Relaxed structures: In3GaAsSb3

In In3GaAsSb3, every As atom was replaced by N or P. Each began in the structure of In3GaAsSb3, and the atoms and the lattice relaxed within its symmetry.

In3GaPSb3 (Pmm2), held on the lattice of In3GaAsSb3, relaxed in PBEsol:
{"group": "Pmm2", "cell": {"a": 4.475, "b": 4.476, "c": 12.572}, "sites": [["Ga", "1a", 0, 0, 0.4935], ["In", "1a", 0, 0, 0.0189], ["In", "1d", 0.5, 0.5, 0.239], ["In", "1d", 0.5, 0.5, 0.7487], ["P", "1b", 0, 0.5, 0.129], ["Sb", "1b", 0, 0.5, 0.6125], ["Sb", "1c", 0.5, 0, 0.375], ["Sb", "1c", 0.5, 0, 0.8835]]}
